Computed properties of MgZnMo2As4 (P-3m1)

This crystal was modelled from MgZnMo2N4 (P-3m1) by replacing N by As.

Method
We optimised the atoms and lattice with plane-wave r2SCAN in VASP, keeping the symmetry. We then ran TASK (VASP) on the result. For comparison we relaxed it with PBEsol (VASP) and the machine-learned potential MACE-MPA-0.

Computing times, on virtual CPUs of a shared AMD EPYC server
Method | k-points | One run
r2SCAN (VASP) | 14×14×3 | not given
r2SCAN (GPAW) | 14×14×3 | 5.1 min on 8 CPUs
PBEsol (VASP) | 14×14×3 | not given
LAK (VASP) | 14×14×3 | not given
TASK (VASP) | 14×14×3 | not given
HSE06 (VASP) | 8×8×2 | not given
MN12-SX (VASP) | 8×8×2 | not given
MACE-MPA-0 | n/a | under 1 s on 1 CPU
PBEsol+DMFT (w2dynamics) | 12×12×4 | not given
One run is the wall time to compute the 8-atom cell from scratch, at fixed geometry with those k-points, plus any analysis of its bands, orbitals and charges, which differs between methods. DMFT's k-points and times are for primitive cells, which can have fewer atoms, and one run covers its bands and all the iterations of its loop.

TASK is a meta-GGA for band gaps, whose exchange depends strongly on the kinetic energy density, with LDA correlation. The density of states is a broadened average over interpolated bands, and can be 20% or more from the value at the Fermi level itself.

Structure
The crystal is trigonal (P-3m1). Its primitive cell in POSCAR format:
MgZnMo2As4
1.0
0 3.0991 1.7892
0 -3.0991 1.7892
12.805 0 0
As Mg Zn Mo
4 1 1 2
Direct
0.3333 0.6667 0.1381
0.6667 0.3333 0.8619
0.3333 0.6667 0.3782
0.6667 0.3333 0.6218
0 0 0
0 0 0.5
0 0 0.2591
0 0 0.7409

Properties
Property | Method and value
Formation energy (eV/atom) | r2SCAN gives −0.281, PBEsol gives −0.220, MACE-MPA-0 gives −0.207
Volume per atom (Å³) | r2SCAN gives 17.75, PBEsol gives 17.41, MACE-MPA-0 gives 17.96
Bulk modulus (GPa) | MACE-MPA-0 gives 88
Density of states at E_F (states/eV per atom) | r2SCAN gives 0.25, PBEsol gives 0.33, TASK gives 0.16

It has no band gap in r2SCAN, and the states at the Fermi level are mainly Mo d. Dynamical mean-field theory (PBEsol+DMFT in w2dynamics; U = 3.7 eV and J = 0.53 eV on Mo d; a static U of 2 eV on As p) describes the paramagnet at 600 K. Such results depend on U and J, and some true Mott insulators stay metals. The paramagnet is a Fermi liquid. It has a mass enhancement of 1.2 and no large unscreened d moment.

Stability
At 0 K, MACE-MPA-0 finds it unstable, with imaginary vibration in a supercell of 32 atoms (down to 34i cm⁻¹).